CaMgAu2In2 (P-3m1)

CaMgAu2In2 was derived from SrMgAu2Ga2 (P-3m1) by replacing Ga by In, then replacing Sr by Ca.

We optimised the atoms and lattice with plane-wave r2SCAN in our DFT code, keeping the symmetry. For comparison we relaxed it with the hybrid HSE06 (our DFT code), PBEsol (our DFT code) and the machine-learned potential PET-MAD-S 1.6.

Computing times, on virtual CPUs of a shared AMD EPYC server
Method | k-points | One run
r2SCAN (our DFT code) | 10×10×6 | 58 s on 1 CPU
PBEsol (our DFT code) | 10×10×6 | 39 s on 1 CPU
r2SCAN+SOC (our DFT code) | 10×10×6 | 60 s on 2 CPUs
OFR2 (VASP) | 10×10×6 | not given
HSE06 (our DFT code) | 8×8×5 | 44 s on 6 CPUs
PET-MAD-S 1.6 | n/a | under 1 s on 1 CPU
One run is the wall time to compute the 6-atom cell from scratch, at fixed geometry with those k-points, plus any analysis of its bands, orbitals and charges, which differs between methods.

HSE06 tends to make a metal's bands too wide and its moments too large, so a GGA is often nearer to measurement. The density of states is a broadened average over interpolated bands, and can be 20% or more from the value at the Fermi level itself.

The crystal is trigonal (P-3m1). Its primitive cell in fractional coordinates:
a, b, c = 4.721, 4.721, 6.952 Å; α, β, γ = 90°, 90°, 120°
Mg 0 0 0.5
In 0.3333 0.6667 0.7204
In 0.6667 0.3333 0.2796
Ca 0 0 0
Au 0.3333 0.6667 0.2837
Au 0.6667 0.3333 0.7163

Property | r2SCAN | HSE06 | PBEsol | PET-MAD-S 1.6
Formation energy (eV/atom) | −0.568 | −0.524 | −0.522 | −0.573
Volume per atom (Å³) | 22.37 | 22.67 | 21.67 | 22.20
Bulk modulus (GPa) | n/a | 56 | 59 | 61
Density of states at E_F (states/eV per atom) | 0.38 | 0.32 | 0.40 | n/a
Shear modulus (GPa) | n/a | n/a | 19 | 21
Debye temperature from elasticity (K) | n/a | n/a | 177 | 185
Highest phonon at Γ (cm⁻¹) | 210 | 204 | 222 | 219

It has no band gap in r2SCAN, and the states at the Fermi level are mainly In p. It has none in HSE06 either. Local-orbital rev-vdW-DF2 in the program CP2K has no result, as it failed a test of convergence.

At 0 K, r2SCAN finds no imaginary vibration at the zone centre.